HfTi3Si2Ge2 (Fmmm)

HfTi3Si2Ge2 was derived from Ti2SiGe (Pmm2; itself made from TiSi by substitution) by replacing 25% of the Ti by Hf in an ordered pattern.

How was it computed?
We optimised the atoms and lattice with plane-wave PBE in VASP, keeping the symmetry. For comparison we relaxed it with the machine-learned potential PET-OMat-S.

Computing times, on virtual CPUs of a shared server
Method | k-points | One run
PBE (VASP) | 8×8×8 | 4 min on 2 CPUs
PET-OMat-S | n/a | under 1 s on 1 CPU
One run is the wall time to compute the 8-atom cell from scratch, at fixed geometry with those k-points, plus any analysis of its bands, orbitals and charges, which differs between methods.

The density of states is a broadened average over interpolated bands, and can be 20% or more from the value at the Fermi level itself.

What does the calculation predict?
Property | Method and value
Formation energy (eV/atom) | PBE gives −0.455, PET-OMat-S gives −0.466
Volume per atom (Å³) | PBE gives 16.24, PET-OMat-S gives 16.26
Density of states within 0.4 eV of E_F (states/eV per atom) | PBE gives 0.63

It has no band gap in PBE, and the states at the Fermi level are mainly Ti d.

What is known of its stability?
At 0 K, PET-OMat-S finds almost no stiffness against one strain. Its PBE energy of mixing from Ti2SiGe and Hf2SiGe in the Pmmm structure is +17 meV/atom.

Where are the atoms?
The crystal is orthorhombic (Fmmm). Its primitive cell in extended XYZ format, in Å:
8
Lattice="3.7282 -3.8046 0 3.7282 3.8046 0 3.7282 0 4.5784" pbc="T T T"
Si 5.592 -1.902 0.232
Si 5.592 1.902 0.232
Hf 7.456 0 0.232
Ti 3.728 0 0.232
Ti 5.592 0 2.522
Ti 9.32 0 2.522
Ge 7.456 -1.902 2.522
Ge 7.456 1.902 2.522